Monoclinic SbAl5PAs5 from first principles

SbAl5PAs5 was built from InAl5PAs5 (Cm; itself made from AlAs by substitution) by replacing In by Sb.

How was it computed?
We optimised the atoms and lattice with plane-wave r2SCAN in VASP, keeping the symmetry. We then ran the hybrid HSE06@PBE (GPAW) on the result. For comparison we relaxed it with PBEsol (VASP).

Computing times, on virtual CPUs of a shared Intel Xeon server
Method | k-points | One run
r2SCAN (VASP) | 7×4×7 | not given
r2SCAN (GPAW) | 7×4×7 | 21 min on 8 CPUs
PBEsol (VASP) | 7×4×7 | not given
r2SCAN+D4 (VASP) | 7×4×7 | not given
HSE06@PBE (GPAW) | 4×2×4 | 5.9 min on 4 CPUs
One run is the wall time to compute the 12-atom cell from scratch, at fixed geometry with those k-points, plus any analysis of its bands, orbitals and charges, which differs between methods.

The formation energy's elemental references include orthorhombic P.

Where are the atoms?
The crystal is monoclinic (Cm). Its primitive cell in extended XYZ format, in Å:
12
Lattice="0 4.0261 0 2.1974 0 -7.7186 -9.1935 -2.013 0.2927" pbc="T T T"
Al -9.117 2.013 0.237
Al -2.409 2.013 -2.58
Al -5.751 0 -1.049
Al 0.904 0 -3.535
Al -0.917 2.013 -6.476
P -7.13 2.013 -1.159
As -1.273 2.013 -0.398
As -3.887 0 -2.75
As -6.587 2.013 -5.013
As -0.417 2.013 -4.041
As -2.207 0 -6.759
Sb -4.833 0 -5.242

What does the calculation predict?
Property | r2SCAN | HSE06@PBE | PBEsol
Band gap (eV) | 0.37 | 0.58 | 0.17
Formation energy (eV/atom) | −0.421 | n/a | −0.269
Volume per atom (Å³) | 23.59 | n/a | 23.42
Harmonic-mean electron mass (m_e) | 0.336 | n/a | n/a

In r2SCAN the gap is indirect; the valence edge is mainly As p. The tight-binding model GFN1-xTB disagrees on the volume per atom, giving 20.90 Å³.

What is known of its stability?
At 0 K, the machine-learned potential MACE-MPA-0 finds no imaginary vibration in a supercell of 24 atoms.